Relaxed structures: La4Cu3Ge

Biaxial strain was applied to La4Cu3Ge in the (001) plane. Positive strain is tensile. Indices refer to the conventional cell of the ordered crystal (Pmm2). The atoms and the rest of the lattice relaxed, so that the only stress is the imposed one.

La4Cu3Ge (Pmm2), relaxed in r2SCAN (VASP):
{"group": "Pmm2", "cell": {"a": 4.27, "b": 4.421, "c": 10.765}, "sites": [["Cu", "1a", 0, 0, 0.6955], ["Cu", "1b", 0, 0.5, 0.5755], ["Cu", "1c", 0.5, 0, 0.2019], ["Ge", "1d", 0.5, 0.5, 0.066], ["La", "1a", 0, 0, 0.9905], ["La", "1b", 0, 0.5, 0.2845], ["La", "1c", 0.5, 0, 0.4945], ["La", "1d", 0.5, 0.5, 0.7754]]}

La4Cu3Ge (Pmm2), +0.8% biaxial strain in the (001) plane, relaxed in PBEsol (our DFT code):
{"group": "Pmm2", "cell": {"a": 4.181, "b": 4.326, "c": 10.692}, "sites": [["Cu", "1a", 0, 0, 0.6957], ["Cu", "1b", 0, 0.5, 0.5754], ["Cu", "1c", 0.5, 0, 0.2001], ["Ge", "1d", 0.5, 0.5, 0.0686], ["La", "1a", 0, 0, 0.9883], ["La", "1b", 0, 0.5, 0.2873], ["La", "1c", 0.5, 0, 0.491], ["La", "1d", 0.5, 0.5, 0.7774]]}

La4Cu3Ge (Pmm2), +0.8% biaxial strain in the (001) plane, relaxed in r2SCAN (VASP):
{"group": "Pmm2", "cell": {"a": 4.296, "b": 4.457, "c": 10.635}, "sites": [["Cu", "1a", 0, 0, 0.6944], ["Cu", "1b", 0, 0.5, 0.576], ["Cu", "1c", 0.5, 0, 0.2018], ["Ge", "1d", 0.5, 0.5, 0.0666], ["La", "1a", 0, 0, 0.9908], ["La", "1b", 0, 0.5, 0.2862], ["La", "1c", 0.5, 0, 0.4943], ["La", "1d", 0.5, 0.5, 0.7738]]}

La4Cu3Ge (Pmm2), +0.8% biaxial strain in the (001) plane, relaxed in HISS (our DFT code):
{"group": "Pmm2", "cell": {"a": 4.267, "b": 4.551, "c": 10.869}, "sites": [["Cu", "1a", 0, 0, 0.697], ["Cu", "1b", 0, 0.5, 0.5759], ["Cu", "1c", 0.5, 0, 0.2001], ["Ge", "1d", 0.5, 0.5, 0.0631], ["La", "1a", 0, 0, 0.9919], ["La", "1b", 0, 0.5, 0.2805], ["La", "1c", 0.5, 0, 0.4978], ["La", "1d", 0.5, 0.5, 0.7775]]}

La4Cu3Ge (Pmm2), +1.6% biaxial strain in the (001) plane, relaxed in PBEsol (our DFT code):
{"group": "Pmm2", "cell": {"a": 4.215, "b": 4.36, "c": 10.545}, "sites": [["Cu", "1a", 0, 0, 0.6944], ["Cu", "1b", 0, 0.5, 0.5754], ["Cu", "1c", 0.5, 0, 0.2004], ["Ge", "1d", 0.5, 0.5, 0.0692], ["La", "1a", 0, 0, 0.9892], ["La", "1b", 0, 0.5, 0.289], ["La", "1c", 0.5, 0, 0.4906], ["La", "1d", 0.5, 0.5, 0.7755]]}

La4Cu3Ge (Pmm2), +1.6% biaxial strain in the (001) plane, relaxed in r2SCAN (VASP):
{"group": "Pmm2", "cell": {"a": 4.33, "b": 4.492, "c": 10.475}, "sites": [["Cu", "1a", 0, 0, 0.6927], ["Cu", "1b", 0, 0.5, 0.5767], ["Cu", "1c", 0.5, 0, 0.201], ["Ge", "1d", 0.5, 0.5, 0.0683], ["La", "1a", 0, 0, 0.9913], ["La", "1b", 0, 0.5, 0.2885], ["La", "1c", 0.5, 0, 0.4933], ["La", "1d", 0.5, 0.5, 0.7719]]}

La4Cu3Ge (Pmm2), +1.6% biaxial strain in the (001) plane, relaxed in HISS (our DFT code):
{"group": "Pmm2", "cell": {"a": 4.301, "b": 4.587, "c": 10.753}, "sites": [["Cu", "1a", 0, 0, 0.6956], ["Cu", "1b", 0, 0.5, 0.5764], ["Cu", "1c", 0.5, 0, 0.2004], ["Ge", "1d", 0.5, 0.5, 0.0637], ["La", "1a", 0, 0, 0.9919], ["La", "1b", 0, 0.5, 0.2818], ["La", "1c", 0.5, 0, 0.4976], ["La", "1d", 0.5, 0.5, 0.7764]]}

La4Cu3Ge (Pmm2), +2.4% biaxial strain in the (001) plane, relaxed in PBEsol (our DFT code):
{"group": "Pmm2", "cell": {"a": 4.248, "b": 4.394, "c": 10.403}, "sites": [["Cu", "1a", 0, 0, 0.693], ["Cu", "1b", 0, 0.5, 0.5758], ["Cu", "1c", 0.5, 0, 0.2003], ["Ge", "1d", 0.5, 0.5, 0.0701], ["La", "1a", 0, 0, 0.9901], ["La", "1b", 0, 0.5, 0.2907], ["La", "1c", 0.5, 0, 0.4902], ["La", "1d", 0.5, 0.5, 0.7737]]}

La4Cu3Ge (Pmm2), +2.4% biaxial strain in the (001) plane, relaxed in r2SCAN (VASP):
{"group": "Pmm2", "cell": {"a": 4.364, "b": 4.528, "c": 10.344}, "sites": [["Cu", "1a", 0, 0, 0.6909], ["Cu", "1b", 0, 0.5, 0.5778], ["Cu", "1c", 0.5, 0, 0.2001], ["Ge", "1d", 0.5, 0.5, 0.0701], ["La", "1a", 0, 0, 0.9918], ["La", "1b", 0, 0.5, 0.29], ["La", "1c", 0.5, 0, 0.4924], ["La", "1d", 0.5, 0.5, 0.7707]]}

La4Cu3Ge (Pmm2), +2.4% biaxial strain in the (001) plane, relaxed in HISS (our DFT code):
{"group": "Pmm2", "cell": {"a": 4.335, "b": 4.623, "c": 10.648}, "sites": [["Cu", "1a", 0, 0, 0.6945], ["Cu", "1b", 0, 0.5, 0.577], ["Cu", "1c", 0.5, 0, 0.2004], ["Ge", "1d", 0.5, 0.5, 0.0646], ["La", "1a", 0, 0, 0.9921], ["La", "1b", 0, 0.5, 0.2826], ["La", "1c", 0.5, 0, 0.4971], ["La", "1d", 0.5, 0.5, 0.7755]]}

La4Cu3Ge (Pmm2), +2.4% biaxial strain in the (001) plane, relaxed in HSE06 (our DFT code):
{"group": "Pmm2", "cell": {"a": 4.32, "b": 4.608, "c": 10.629}, "sites": [["Cu", "1a", 0, 0, 0.6947], ["Cu", "1b", 0, 0.5, 0.576], ["Cu", "1c", 0.5, 0, 0.2019], ["Ge", "1d", 0.5, 0.5, 0.0644], ["La", "1a", 0, 0, 0.9921], ["La", "1b", 0, 0.5, 0.2833], ["La", "1c", 0.5, 0, 0.4966], ["La", "1d", 0.5, 0.5, 0.7748]]}

La4Cu3Ge (Pmm2), +2.4% biaxial strain in the (001) plane, other dimensions held, relaxed in PBEsol (our DFT code):
{"group": "Pmm2", "cell": {"a": 4.248, "b": 4.394, "c": 10.83}, "sites": [["Cu", "1a", 0, 0, 0.6955], ["Cu", "1b", 0, 0.5, 0.5758], ["Cu", "1c", 0.5, 0, 0.2002], ["Ge", "1d", 0.5, 0.5, 0.0667], ["La", "1a", 0, 0, 0.9913], ["La", "1b", 0, 0.5, 0.2834], ["La", "1c", 0.5, 0, 0.4946], ["La", "1d", 0.5, 0.5, 0.7762]]}

La4Cu3Ge (Pmm2), +2.4% biaxial strain in the (001) plane, other dimensions held, relaxed in r2SCAN (VASP):
{"group": "Pmm2", "cell": {"a": 4.364, "b": 4.528, "c": 10.79}, "sites": [["Cu", "1a", 0, 0, 0.6943], ["Cu", "1b", 0, 0.5, 0.576], ["Cu", "1c", 0.5, 0, 0.2025], ["Ge", "1d", 0.5, 0.5, 0.0647], ["La", "1a", 0, 0, 0.9936], ["La", "1b", 0, 0.5, 0.2819], ["La", "1c", 0.5, 0, 0.4977], ["La", "1d", 0.5, 0.5, 0.7731]]}

La4Cu3Ge (Pmm2), +2.4% biaxial strain in the (001) plane, other dimensions held, relaxed in HISS (our DFT code):
{"group": "Pmm2", "cell": {"a": 4.335, "b": 4.623, "c": 11.013}, "sites": [["Cu", "1a", 0, 0, 0.6972], ["Cu", "1b", 0, 0.5, 0.5763], ["Cu", "1c", 0.5, 0, 0.2005], ["Ge", "1d", 0.5, 0.5, 0.0609], ["La", "1a", 0, 0, 0.9944], ["La", "1b", 0, 0.5, 0.2765], ["La", "1c", 0.5, 0, 0.5005], ["La", "1d", 0.5, 0.5, 0.7773]]}
